Relaxed structures: Ni9Sn2Sb

In Ni9Sn2Sb, one Ni atom in 36 (site 4 of 4) was replaced by Fe, Pt or Au. All runs used one cell of 48 atoms, in which the atoms and the lattice relaxed.

Ni9Sn2Sb (P4/mmm), relaxed in r2SCAN:
{"group": "P4/mmm", "cell": {"a": 3.688, "c": 11.063}, "sites": [["Ni", "1a", 0, 0, 0], ["Ni", "2e", 0, 0.5, 0.5], ["Ni", "2g", 0, 0, 0.3319], ["Ni", "4i", 0, 0.5, 0.1653], ["Sb", "1c", 0.5, 0.5, 0], ["Sn", "2h", 0.5, 0.5, 0.3342]]}

Fe substituting for Ni (site 4 of 4) in Ni9Sn2Sb (P4/mmm), 1 in 36, spin-polarized, relaxed in r2SCAN:
48
Lattice="0 7.3722 0 -7.3932 0 0 3.6966 3.6861 11.0873" pbc="T T T"
Ni -3.697 3.696 0
Sb -5.55 5.529 0.003
Sb -1.843 5.529 0.003
Ni -3.697 7.363 0
Ni -3.697 1.843 1.831
Fe 0 1.843 1.84
Ni -5.54 3.673 1.834
Ni -1.854 3.673 1.834
Ni -3.697 5.529 1.834
Ni 0 5.529 1.833
Ni -5.54 7.385 1.834
Ni -1.854 7.385 1.834
Sn -5.511 1.843 3.735
Sn -1.883 1.843 3.735
Ni -3.697 3.701 3.68
Ni 0 3.67 3.691
Sn -5.554 5.529 3.701
Sn -1.839 5.529 3.701
Ni -3.697 7.357 3.68
Ni 0 7.388 3.691
Ni 0 1.843 5.543
Ni -1.847 3.693 5.549
Ni 1.847 3.693 5.549
Ni -3.697 5.529 5.539
Ni 0 5.529 5.549
Ni -1.847 7.366 5.549
Ni 1.847 7.366 5.549
Ni -3.697 9.215 5.564
Ni -3.697 3.685 7.406
Ni 0 3.686 7.405
Sn -1.853 5.529 7.382
Sn 1.853 5.529 7.382
Ni -3.697 7.373 7.406
Ni 0 7.372 7.405
Sn -1.843 9.215 7.384
Sn 1.843 9.215 7.384
Ni -1.849 3.679 9.248
Ni 1.849 3.679 9.248
Ni 0 5.529 9.236
Ni -1.849 7.379 9.248
Ni 1.849 7.379 9.248
Ni -3.697 5.529 9.252
Ni -3.697 9.215 9.25
Ni 0 9.215 9.257
Ni -3.697 3.694 11.08
Sb -1.823 5.529 11.055
Sb 1.823 5.529 11.055
Ni -3.697 7.364 11.08

Fe substituting for Ni (site 4 of 4) in Ni9Sn2Sb (P4/mmm), 1 in 36, spin-polarized, relaxed in PBEsol:
48
Lattice="0 7.3577 0 -7.3578 0 0 3.6789 3.6789 11.0362" pbc="T T T"
Ni -3.679 3.68 0
Sb -5.517 5.518 0.001
Sb -1.841 5.518 0.001
Ni -3.679 7.356 0
Ni -3.679 1.839 1.821
Fe 0 1.839 1.817
Ni -5.518 3.674 1.826
Ni -1.84 3.674 1.826
Ni -3.679 5.518 1.826
Ni 0 5.518 1.825
Ni -5.518 7.363 1.826
Ni -1.84 7.363 1.826
Sn -5.503 1.839 3.699
Sn -1.855 1.839 3.699
Ni -3.679 3.687 3.663
Ni 0 3.667 3.663
Sn -5.522 5.518 3.687
Sn -1.835 5.518 3.687
Ni -3.679 7.35 3.663
Ni 0 7.37 3.663
Ni 0 1.839 5.518
Ni -1.838 3.682 5.521
Ni 1.838 3.682 5.521
Ni -3.679 5.518 5.518
Ni 0 5.518 5.518
Ni -1.838 7.355 5.521
Ni 1.838 7.355 5.521
Ni -3.679 9.197 5.525
Sn -1.84 5.518 7.349
Sn 1.84 5.518 7.349
Sn -1.838 9.197 7.35
Sn 1.838 9.197 7.35
Ni -3.679 3.679 7.373
Ni 0 3.678 7.371
Ni -3.679 7.357 7.373
Ni 0 7.359 7.371
Ni -1.839 3.677 9.209
Ni 1.839 3.677 9.209
Ni -3.679 5.518 9.211
Ni 0 5.518 9.208
Ni -1.839 7.36 9.209
Ni 1.839 7.36 9.209
Ni -3.679 9.197 9.212
Ni 0 9.197 9.211
Sb -1.834 5.518 11.027
Sb 1.834 5.518 11.027
Ni 3.679 7.36 11.035
Ni 3.679 11.034 11.035

Pt substituting for Ni (site 4 of 4) in Ni9Sn2Sb (P4/mmm), 1 in 36, relaxed in r2SCAN:
48
Lattice="0 7.3828 0 -7.4085 0 0 3.7042 3.6914 11.1153" pbc="T T T"
Ni -3.704 1.846 1.831
Ni -5.521 3.717 1.836
Ni -1.887 3.717 1.836
Ni -3.704 5.537 1.837
Ni 0 5.537 1.84
Ni -5.521 7.357 1.836
Ni -1.887 7.357 1.836
Pt 0 1.846 1.854
Ni -3.704 3.704 3.699
Ni 0 3.713 3.732
Sn -5.558 5.537 3.721
Sn -1.85 5.537 3.721
Ni -3.704 7.37 3.699
Ni 0 7.361 3.732
Sn -5.507 1.846 3.763
Sn -1.901 1.846 3.763
Ni -1.854 3.696 5.57
Ni 1.854 3.696 5.57
Ni -3.704 5.537 5.56
Ni 0 5.537 5.567
Ni -1.854 7.378 5.57
Ni 1.854 7.378 5.57
Ni -3.704 9.228 5.6
Ni 0 9.228 5.561
Ni -3.704 3.688 7.434
Ni 0 3.695 7.417
Sn -1.863 5.537 7.396
Sn 1.863 5.537 7.396
Ni -3.704 7.386 7.434
Ni 0 7.379 7.417
Sn -1.842 9.228 7.404
Sn 1.842 9.228 7.404
Ni 0 5.537 9.23
Ni -1.85 3.686 9.266
Ni 1.85 3.686 9.266
Ni -3.704 5.537 9.278
Ni -1.85 7.388 9.266
Ni 1.85 7.388 9.266
Ni -3.704 9.228 9.267
Ni 0 9.228 9.275
Sb -1.805 5.537 11.061
Sb 1.805 5.537 11.061
Ni -3.704 7.408 11.082
Ni 0 7.392 11.1
Sb -1.855 9.228 11.11
Sb 1.855 9.228 11.11
Ni -3.704 11.049 11.082
Ni 0 11.065 11.1

Pt substituting for Ni (site 4 of 4) in Ni9Sn2Sb (P4/mmm), 1 in 36, relaxed in PBEsol:
48
Lattice="0 7.3588 0 -7.3861 0 0 3.6931 3.6794 11.0811" pbc="T T T"
Ni -3.693 1.84 1.825
Pt 0 1.84 1.848
Ni -5.506 3.702 1.83
Ni -1.88 3.702 1.83
Ni -3.693 5.519 1.831
Ni 0 5.519 1.833
Ni -5.506 7.336 1.83
Ni -1.88 7.336 1.83
Ni -3.693 3.693 3.687
Ni 0 3.699 3.719
Sn -5.542 5.519 3.709
Sn -1.844 5.519 3.709
Ni -3.693 7.345 3.687
Ni 0 7.339 3.719
Sn -5.49 1.84 3.752
Sn -1.896 1.84 3.752
Ni -3.693 5.519 5.543
Ni 0 5.519 5.55
Ni 0 9.198 5.543
Ni -1.849 3.685 5.553
Ni 1.849 3.685 5.553
Ni -1.849 7.353 5.553
Ni 1.849 7.353 5.553
Ni -3.693 9.198 5.583
Ni -3.693 3.676 7.411
Ni 0 3.683 7.395
Sn -1.857 5.519 7.374
Sn 1.857 5.519 7.374
Ni -3.693 7.362 7.411
Ni 0 7.356 7.395
Sn -1.837 9.198 7.381
Sn 1.837 9.198 7.381
Ni -1.844 3.674 9.238
Ni 1.844 3.674 9.238
Ni 0 5.519 9.202
Ni -1.844 7.365 9.238
Ni 1.844 7.365 9.238
Ni -3.693 9.198 9.239
Ni 0 9.198 9.247
Ni -3.693 5.519 9.251
Sb -1.799 5.519 11.027
Sb 1.799 5.519 11.027
Ni -3.693 7.382 11.049
Ni -3.693 11.015 11.049
Ni 0 7.369 11.067
Sb -1.849 9.198 11.076
Sb 1.849 9.198 11.076
Ni 0 11.028 11.067

Au substituting for Ni (site 4 of 4) in Ni9Sn2Sb (P4/mmm), 1 in 36, relaxed in r2SCAN:
48
Lattice="0 7.3701 0 -7.4344 0 0 3.7172 3.685 11.1441" pbc="T T T"
Ni -3.717 1.843 1.837
Ni -5.527 3.7 1.837
Ni -1.907 3.7 1.837
Ni -3.717 5.528 1.842
Ni 0 5.528 1.844
Ni -5.527 7.355 1.837
Ni -1.907 7.355 1.837
Au 0 1.843 1.888
Ni -3.717 3.712 3.708
Sn -5.587 5.528 3.724
Sn -1.848 5.528 3.724
Ni -3.717 7.343 3.708
Sn -5.491 1.843 3.805
Sn -1.944 1.843 3.805
Ni 0 3.703 3.765
Ni 0 7.352 3.765
Ni 0 1.843 5.572
Ni -1.861 3.696 5.588
Ni 1.861 3.696 5.588
Ni -3.717 5.528 5.566
Ni 0 5.528 5.591
Ni -1.861 7.359 5.588
Ni 1.861 7.359 5.588
Ni -3.717 9.213 5.642
Ni 0 3.69 7.434
Sn -1.877 5.528 7.416
Sn 1.877 5.528 7.416
Ni 0 7.365 7.434
Sn -1.841 9.213 7.424
Sn 1.841 9.213 7.424
Ni -3.717 3.681 7.452
Ni -3.717 7.374 7.452
Ni 0 5.528 9.229
Ni -1.858 3.672 9.284
Ni 1.858 3.672 9.284
Ni -3.717 5.528 9.301
Ni -1.858 7.384 9.284
Ni 1.858 7.384 9.284
Ni -3.717 9.213 9.283
Ni 0 9.213 9.302
Ni -3.717 3.676 11.101
Sb -1.779 5.528 11.051
Sb 1.779 5.528 11.051
Ni -3.717 7.379 11.101
Ni 0 7.393 11.127
Sb -1.871 9.213 11.142
Sb 1.871 9.213 11.142
Ni 0 11.032 11.127

Au substituting for Ni (site 4 of 4) in Ni9Sn2Sb (P4/mmm), 1 in 36, relaxed in PBEsol:
48
Lattice="0 7.3463 0 -7.4105 0 0 3.7052 3.6732 11.1081" pbc="T T T"
Ni -3.705 1.837 1.83
Ni -5.511 3.686 1.831
Ni -1.899 3.686 1.831
Ni -3.705 5.51 1.835
Ni 0 5.51 1.837
Ni -5.511 7.333 1.831
Ni -1.899 7.333 1.831
Au 0 1.837 1.879
Ni -3.705 3.7 3.695
Ni 0 3.689 3.749
Sn -5.569 5.51 3.711
Sn -1.842 5.51 3.711
Ni -3.705 7.32 3.695
Ni 0 7.33 3.749
Sn -5.475 1.837 3.791
Sn -1.936 1.837 3.791
Ni -3.705 5.51 5.549
Ni 0 1.837 5.553
Ni -1.855 3.685 5.57
Ni 1.855 3.685 5.57
Ni 0 5.51 5.572
Ni -1.855 7.335 5.57
Ni 1.855 7.335 5.57
Ni -3.705 9.183 5.622
Ni -3.705 3.67 7.429
Ni 0 3.678 7.411
Sn -1.871 5.51 7.393
Sn 1.871 5.51 7.393
Ni -3.705 7.35 7.429
Ni 0 7.342 7.411
Sn -1.835 9.183 7.4
Sn 1.835 9.183 7.4
Ni 0 5.51 9.201
Ni -1.852 3.66 9.255
Ni 1.852 3.66 9.255
Ni -3.705 5.51 9.273
Ni -1.852 7.36 9.255
Ni 1.852 7.36 9.255
Ni -3.705 9.183 9.255
Ni 0 9.183 9.272
Sb -1.774 5.51 11.018
Sb 1.774 5.51 11.018
Ni -3.705 3.666 11.068
Ni -3.705 7.354 11.068
Ni 0 7.37 11.092
Sb -1.866 9.183 11.106
Sb 1.866 9.183 11.106
Ni 0 10.996 11.092
